Crystal record: UNi4Pt (R3m)

This crystal was built from UPt5 (F-43m) by replacing 80% of the Pt by Ni in an ordered pattern.

Method
VASP relaxed the cell in PBEsol, with PBE PAW potentials (Ni, Pt, U), a 450 eV cutoff, Gaussian smearing of 0.1 eV. That geometry also served for the hybrid HSE06 (our DFT code).

Computing times, on virtual CPUs of a shared AMD EPYC server
Method | k-points | One run
PBEsol (VASP) | 8×8×8 | not given
r2SCAN-L (VASP) | 8×8×8 | not given
r2SCAN (our DFT code) | 8×8×8 | 54 s on 1 CPU
HISS (our DFT code) | 8×8×8 | 3.4 min on 16 CPUs
HSE06 (our DFT code) | 8×8×8 | 2.1 min on 16 CPUs
One run is the wall time to compute the 6-atom cell from scratch, at fixed geometry with those k-points, plus any analysis of its bands, orbitals and charges, which differs between methods.

The properties listed below are for a state with no moment on Ni. Spin-orbit coupling is left out of the properties listed below, though it is strong in a 5f shell. Spin-orbit coupling splits 5f bands by about 1 eV, so the gaps, masses and densities of states of a method without it are rough. PBEsol: Without a Hubbard U, the 5f levels lie too near the Fermi level, and PBEsol's volumes for magnetic 5f compounds are typically 4 to 5% below the measured ones. HSE06: A partly filled 5f shell can settle in one of several states, which need not be the lowest, nor the same in every cell. HSE06 tends to make a metal's bands too wide and its moments too large, so a GGA is often nearer to measurement. The density of states is a broadened average over interpolated bands, and can be 20% or more from the value at the Fermi level itself.

Structure
data_UNi4Pt
_symmetry_space_group_name_H-M 'R3m'
_symmetry_Int_Tables_number 160
_cell_length_a 4.794
_cell_length_b 4.794
_cell_length_c 12.174
_cell_angle_alpha 90
_cell_angle_beta 90
_cell_angle_gamma 120
loop_
_atom_site_label
_atom_site_fract_x
_atom_site_fract_y
_atom_site_fract_z
Ni1 0 0 0.2433
Pt1 0 0 0.6247
Ni2 0.0016 0.5008 0.1262
U1 0 0 0.0035

Properties
Property | PBEsol | HSE06
Formation energy (eV/atom) | −0.310 | n/a
Volume per atom (Å³) | 13.46 | n/a
Density of states within 0.4 eV of E_F (states/eV per atom) | 1.18 | 0.60

It has no band gap in PBEsol, and the states at the Fermi level are mainly Ni d and U f. It has none in HISS or HSE06 either. rVV10 in our DFT code disagrees on the density of states within 0.4 eV of E_F, giving 1.49 states/eV per atom.

Stability
At 0 K, r2SCAN in our DFT code finds no imaginary vibration at the zone centre.